Relaxed structures: Cd5MgS2Se4

The amount of Ga in Cd5MgS2Se4 was varied, by putting it in place of one Cd atom (site 1 of 5) in cells of 36 and 12 atoms. In each cell the atoms and the lattice relaxed.

Ga substituting for Cd (site 1 of 5) in Cd5MgS2Se4 (P3m1), 6.67% Ga, relaxed in PBEsol (VASP):
{"group": "P31m", "cell": {"a": 7.322, "c": 20.651}, "sites": [["Cd", "1a", 0, 0, 0.5107], ["Cd", "1a", 0, 0, 0.8265], ["Cd", "2b", "1/3", "2/3", 0.1649], ["Cd", "2b", "1/3", "2/3", 0.509], ["Cd", "2b", "1/3", "2/3", 0.8281], ["Cd", "3c", 0, 0.6656, 0.6682], ["Cd", "3c", 0, 0.6702, 0.3363], ["Ga", "1a", 0, 0, 0.1615], ["Mg", "3c", 0, 0.6681, 0.9939], ["S", "1a", 0, 0, 0.6328], ["S", "2b", "1/3", "2/3", 0.6314], ["S", "3c", 0, 0.6658, 0.7915], ["Se", "1a", 0, 0, 0.2842], ["Se", "1a", 0, 0, 0.9552], ["Se", "2b", "1/3", "2/3", 0.2916], ["Se", "2b", "1/3", "2/3", 0.9571], ["Se", "3c", 0, 0.6682, 0.4633], ["Se", "3c", 0, 0.6767, 0.1202]]}

Ga substituting for Cd (site 1 of 5) in Cd5MgS2Se4 (P3m1), 20% Ga, relaxed in PBEsol (VASP):
12
Lattice="4.2635 0 0 -2.1318 -3.6923 0 0 0 -20.1335" pbc="T T T"
Se 2.132 -1.231 -17.539
Ga 0 -2.462 -16.965
Se 0 -2.462 -14.423
Cd 2.132 -1.231 -13.495
Se 2.132 -1.231 -10.861
Cd 0 -2.462 -9.942
S 0 -2.462 -7.41
Cd 2.132 -1.231 -6.686
S 2.132 -1.231 -4.141
Cd 0 -2.462 -3.423
Se 0 -2.462 -0.763
Mg 2.132 -1.231 -0.018
